LiAuCuAl (F-43m)

LiAuCuAl was derived from LiAuAgAl (F-43m; itself made from AuAg2Cd by substitution) by replacing Ag by Cu.

Structure relaxed by PBEsol in the program Quantum ESPRESSO. Relaxed separately: the machine-learned potential PET-OMat-S.

Computing times, on virtual CPUs of a shared server
Method | k-points | One run
PBEsol (Quantum ESPRESSO) | 11×11×11 | 1.8 min on 1 CPU
SCAN (VASP) | 11×11×11 | not given
PET-OMat-S | n/a | under 1 s on 1 CPU
One run is the wall time to compute the 4-atom cell from scratch, at fixed geometry with those k-points, plus any analysis of its bands, orbitals and charges, which differs between methods.

A machine-learned potential finds that this structure, once disturbed, distorts and gains at least 47 meV per atom. The density of states is a broadened average over interpolated bands, and can be 20% or more from the value at the Fermi level itself. The Fermi velocity is from interpolated bands, which at times puts it 10 to 20% too low.

The crystal is cubic (F-43m). Its primitive cell in POSCAR format:
LiAuCuAl
1.0
0 3.0083 3.0083
3.0083 0 3.0083
3.0083 3.0083 0
Li Al Cu Au
1 1 1 1
Direct
0.75 0.75 0.75
0.5 0.5 0.5
0.25 0.25 0.25
0 0 0

Property | Method and value
Formation energy (eV/atom) | PBEsol gives −0.325, PET-OMat-S gives −0.333
Volume per atom (Å³) | PBEsol gives 13.61, PET-OMat-S gives 14.14
Density of states at E_F (states/eV per atom) | PBEsol gives 0.26
Mean Fermi velocity (10⁵ m/s) | PBEsol gives 11.8

It has no band gap in PBEsol.

At 0 K, PET-OMat-S finds almost no stiffness against one strain.